Relaxed structures: VNi2Ga

In VNi2Ga, every V atom was replaced by Ti, Mn, Nb or Ta. Each began in the structure of VNi2Ga, and the atoms and the lattice relaxed within its symmetry.

VNi2Ga (Fm-3m), relaxed in N12 (VASP):
{"group": "Fm-3m", "cell": {"a": 5.731}, "sites": [["Ga", "4b", 0, 0, 0.5], ["Ni", "8c", 0.25, 0.25, 0.25], ["V", "4a", 0, 0, 0]]}

VNi2Ga (Fm-3m), relaxed in WC (GPAW):
{"group": "Fm-3m", "cell": {"a": 5.747}, "sites": [["Ga", "4b", 0, 0, 0.5], ["Ni", "8c", 0.25, 0.25, 0.25], ["V", "4a", 0, 0, 0]]}

VNi2Ga (Fm-3m), relaxed in r2SCAN+rVV10 (our DFT code):
{"group": "Fm-3m", "cell": {"a": 5.724}, "sites": [["Ga", "4b", 0, 0, 0.5], ["Ni", "8c", 0.25, 0.25, 0.25], ["V", "4a", 0, 0, 0]]}

VNi2Ga (Fm-3m), relaxed in HSE06 (our DFT code):
{"group": "Fm-3m", "cell": {"a": 5.74}, "sites": [["Ga", "4b", 0, 0, 0.5], ["Ni", "8c", 0.25, 0.25, 0.25], ["V", "4a", 0, 0, 0]]}

VNi2Ga (Fm-3m), relaxed in HSE12s (our DFT code):
{"group": "Fm-3m", "cell": {"a": 5.725}, "sites": [["Ga", "4b", 0, 0, 0.5], ["Ni", "8c", 0.25, 0.25, 0.25], ["V", "4a", 0, 0, 0]]}

TiNi2Ga (Fm-3m), relaxed in N12 (VASP):
{"group": "Fm-3m", "cell": {"a": 5.819}, "sites": [["Ga", "4b", 0, 0, 0.5], ["Ni", "8c", 0.25, 0.25, 0.25], ["Ti", "4a", 0, 0, 0]]}

TiNi2Ga (Fm-3m), relaxed in WC (GPAW):
{"group": "Fm-3m", "cell": {"a": 5.829}, "sites": [["Ga", "4b", 0, 0, 0.5], ["Ni", "8c", 0.25, 0.25, 0.25], ["Ti", "4a", 0, 0, 0]]}

TiNi2Ga (Fm-3m), relaxed in r2SCAN+rVV10 (our DFT code):
{"group": "Fm-3m", "cell": {"a": 5.815}, "sites": [["Ga", "4b", 0, 0, 0.5], ["Ni", "8c", 0.25, 0.25, 0.25], ["Ti", "4a", 0, 0, 0]]}

TiNi2Ga (Fm-3m), relaxed in HSE06 (our DFT code):
{"group": "Fm-3m", "cell": {"a": 5.835}, "sites": [["Ga", "4b", 0, 0, 0.5], ["Ni", "8c", 0.25, 0.25, 0.25], ["Ti", "4a", 0, 0, 0]]}

TiNi2Ga (Fm-3m), relaxed in HSE12s (our DFT code):
{"group": "Fm-3m", "cell": {"a": 5.822}, "sites": [["Ga", "4b", 0, 0, 0.5], ["Ni", "8c", 0.25, 0.25, 0.25], ["Ti", "4a", 0, 0, 0]]}

MnNi2Ga (Fm-3m), spin-polarized, unstable to distortion according to a learned potential, relaxed in N12 (VASP):
{"group": "Fm-3m", "cell": {"a": 5.712}, "sites": [["Ga", "4b", 0, 0, 0.5], ["Mn", "4a", 0, 0, 0], ["Ni", "8c", 0.25, 0.25, 0.25]]}

MnNi2Ga (Fm-3m), spin-polarized, unstable to distortion according to a learned potential, relaxed in r2SCAN+rVV10 (our DFT code):
{"group": "Fm-3m", "cell": {"a": 5.748}, "sites": [["Ga", "4b", 0, 0, 0.5], ["Mn", "4a", 0, 0, 0], ["Ni", "8c", 0.25, 0.25, 0.25]]}

MnNi2Ga (Fm-3m), spin-polarized, unstable to distortion according to a learned potential, relaxed in HSE06 (our DFT code) (doubtful):
{"group": "Fm-3m", "cell": {"a": 5.865}, "sites": [["Ga", "4b", 0, 0, 0.5], ["Mn", "4a", 0, 0, 0], ["Ni", "8c", 0.25, 0.25, 0.25]]}

MnNi2Ga (Fm-3m), spin-polarized, unstable to distortion according to a learned potential, relaxed in HSE12s (our DFT code) (doubtful):
{"group": "Fm-3m", "cell": {"a": 5.894}, "sites": [["Ga", "4b", 0, 0, 0.5], ["Mn", "4a", 0, 0, 0], ["Ni", "8c", 0.25, 0.25, 0.25]]}

NbNi2Ga (Fm-3m), relaxed in N12 (VASP):
{"group": "Fm-3m", "cell": {"a": 5.916}, "sites": [["Ga", "4b", 0, 0, 0.5], ["Nb", "4a", 0, 0, 0], ["Ni", "8c", 0.25, 0.25, 0.25]]}

NbNi2Ga (Fm-3m), relaxed in WC (GPAW):
{"group": "Fm-3m", "cell": {"a": 5.925}, "sites": [["Ga", "4b", 0, 0, 0.5], ["Nb", "4a", 0, 0, 0], ["Ni", "8c", 0.25, 0.25, 0.25]]}

NbNi2Ga (Fm-3m), relaxed in r2SCAN+rVV10 (our DFT code):
{"group": "Fm-3m", "cell": {"a": 5.916}, "sites": [["Ga", "4b", 0, 0, 0.5], ["Nb", "4a", 0, 0, 0], ["Ni", "8c", 0.25, 0.25, 0.25]]}

NbNi2Ga (Fm-3m), relaxed in HSE06 (our DFT code):
{"group": "Fm-3m", "cell": {"a": 5.928}, "sites": [["Ga", "4b", 0, 0, 0.5], ["Nb", "4a", 0, 0, 0], ["Ni", "8c", 0.25, 0.25, 0.25]]}

NbNi2Ga (Fm-3m), relaxed in HSE12s (our DFT code):
{"group": "Fm-3m", "cell": {"a": 5.915}, "sites": [["Ga", "4b", 0, 0, 0.5], ["Nb", "4a", 0, 0, 0], ["Ni", "8c", 0.25, 0.25, 0.25]]}

TaNi2Ga (Fm-3m), relaxed in N12 (VASP):
{"group": "Fm-3m", "cell": {"a": 5.904}, "sites": [["Ga", "4b", 0, 0, 0.5], ["Ni", "8c", 0.25, 0.25, 0.25], ["Ta", "4a", 0, 0, 0]]}

TaNi2Ga (Fm-3m), relaxed in WC (GPAW):
{"group": "Fm-3m", "cell": {"a": 5.926}, "sites": [["Ga", "4b", 0, 0, 0.5], ["Ni", "8c", 0.25, 0.25, 0.25], ["Ta", "4a", 0, 0, 0]]}

TaNi2Ga (Fm-3m), relaxed in HSE06 (our DFT code):
{"group": "Fm-3m", "cell": {"a": 5.925}, "sites": [["Ga", "4b", 0, 0, 0.5], ["Ni", "8c", 0.25, 0.25, 0.25], ["Ta", "4a", 0, 0, 0]]}

TaNi2Ga (Fm-3m), relaxed in HSE12s (our DFT code):
{"group": "Fm-3m", "cell": {"a": 5.912}, "sites": [["Ga", "4b", 0, 0, 0.5], ["Ni", "8c", 0.25, 0.25, 0.25], ["Ta", "4a", 0, 0, 0]]}

NbNi2Ga (Fm-3m), held on the lattice of VNi2Ga, spin-polarized, relaxed in r2SCAN (our DFT code):
{"group": "Fm-3m", "cell": {"a": 5.741}, "sites": [["Ga", "4b", 0, 0, 0.5], ["Nb", "4a", 0, 0, 0], ["Ni", "8c", 0.25, 0.25, 0.25]]}

NbNi2Ga (Fm-3m), held on the lattice of VNi2Ga, spin-polarized, relaxed in PBEsol (our DFT code):
{"group": "Fm-3m", "cell": {"a": 5.723}, "sites": [["Ga", "4b", 0, 0, 0.5], ["Nb", "4a", 0, 0, 0], ["Ni", "8c", 0.25, 0.25, 0.25]]}

NbNi2Ga (Fm-3m), held on the lattice of VNi2Ga, spin-polarized, relaxed in N12 (VASP):
{"group": "Fm-3m", "cell": {"a": 5.731}, "sites": [["Ga", "4b", 0, 0, 0.5], ["Nb", "4a", 0, 0, 0], ["Ni", "8c", 0.25, 0.25, 0.25]]}

NbNi2Ga (Fm-3m), held on the lattice of VNi2Ga, spin-polarized, relaxed in WC (GPAW):
{"group": "Fm-3m", "cell": {"a": 5.747}, "sites": [["Ga", "4b", 0, 0, 0.5], ["Nb", "4a", 0, 0, 0], ["Ni", "8c", 0.25, 0.25, 0.25]]}

NbNi2Ga (Fm-3m), held on the lattice of VNi2Ga, spin-polarized, relaxed in r2SCAN+rVV10 (our DFT code):
{"group": "Fm-3m", "cell": {"a": 5.724}, "sites": [["Ga", "4b", 0, 0, 0.5], ["Nb", "4a", 0, 0, 0], ["Ni", "8c", 0.25, 0.25, 0.25]]}
